Relaxed structures: Hf2Ir2Co2InGa

In Hf2Ir2Co2InGa, one In atom in 4 was replaced by Tl or Pb. All runs used one cell of 32 atoms, in which the atoms and the lattice relaxed.

Tl substituting for In in Hf2Ir2Co2InGa (P-4m2), 1 in 4, spin-polarized, relaxed in r2SCAN:
{"group": "I-4m2", "cell": {"a": 8.888, "c": 12.652}, "sites": [["Co", "8i", 0, 0.2495, 0.3711], ["Co", "8i", 0, 0.2517, 0.869], ["Ga", "8h", 0.2498, 0.2502, 0.75], ["Hf", "2c", 0, 0.5, 0.25], ["Hf", "2d", 0, 0.5, 0.75], ["Hf", "4e", 0, 0, 0.2502], ["Hf", "8g", 0.2498, 0.2498, 0], ["In", "2b", 0, 0, 0.5], ["In", "4f", 0, 0.5, 0.5001], ["Ir", "8i", 0, 0.2499, 0.6295], ["Ir", "8i", 0, 0.2524, 0.1316], ["Tl", "2a", 0, 0, 0]]}

Tl substituting for In in Hf2Ir2Co2InGa (P-4m2), 1 in 4, spin-polarized, relaxed in PBEsol:
{"group": "I-4m2", "cell": {"a": 8.818, "c": 12.55}, "sites": [["Co", "8i", 0, 0.2495, 0.3709], ["Co", "8i", 0, 0.2517, 0.8687], ["Ga", "8h", 0.2497, 0.2503, 0.75], ["Hf", "2c", 0, 0.5, 0.25], ["Hf", "2d", 0, 0.5, 0.75], ["Hf", "4e", 0, 0, 0.2502], ["Hf", "8g", 0.2498, 0.2498, 0], ["In", "2b", 0, 0, 0.5], ["In", "4f", 0, 0.5, 0.5001], ["Ir", "8i", 0, 0.2499, 0.6296], ["Ir", "8i", 0, 0.2523, 0.1317], ["Tl", "2a", 0, 0, 0]]}

Pb substituting for In in Hf2Ir2Co2InGa (P-4m2), 1 in 4, spin-polarized, relaxed in r2SCAN:
{"group": "I-4m2", "cell": {"a": 8.901, "c": 12.663}, "sites": [["Co", "8i", 0, 0.2498, 0.3707], ["Co", "8i", 0, 0.2523, 0.8688], ["Ga", "8h", 0.25, 0.25, 0.75], ["Hf", "2c", 0, 0.5, 0.25], ["Hf", "2d", 0, 0.5, 0.75], ["Hf", "4e", 0, 0, 0.2512], ["Hf", "8g", 0.2488, 0.2488, 0.5], ["In", "2b", 0, 0, 0.5], ["In", "4f", 0, 0.5, 0.0001], ["Ir", "8i", 0, 0.2499, 0.6296], ["Ir", "8i", 0, 0.2517, 0.1312], ["Pb", "2a", 0, 0, 0]]}

Pb substituting for In in Hf2Ir2Co2InGa (P-4m2), 1 in 4, spin-polarized, relaxed in PBEsol:
{"group": "I-4m2", "cell": {"a": 8.828, "c": 12.572}, "sites": [["Co", "8i", 0, 0.2497, 0.3705], ["Co", "8i", 0, 0.2518, 0.8687], ["Ga", "8h", 0.2498, 0.2502, 0.75], ["Hf", "2c", 0, 0.5, 0.25], ["Hf", "2d", 0, 0.5, 0.75], ["Hf", "4e", 0, 0, 0.2513], ["Hf", "8g", 0.2488, 0.2488, 0.5], ["In", "2b", 0, 0, 0.5], ["In", "4f", 0, 0.5, 0.5], ["Ir", "8i", 0, 0.25, 0.6297], ["Ir", "8i", 0, 0.2518, 0.1314], ["Pb", "2a", 0, 0, 0]]}
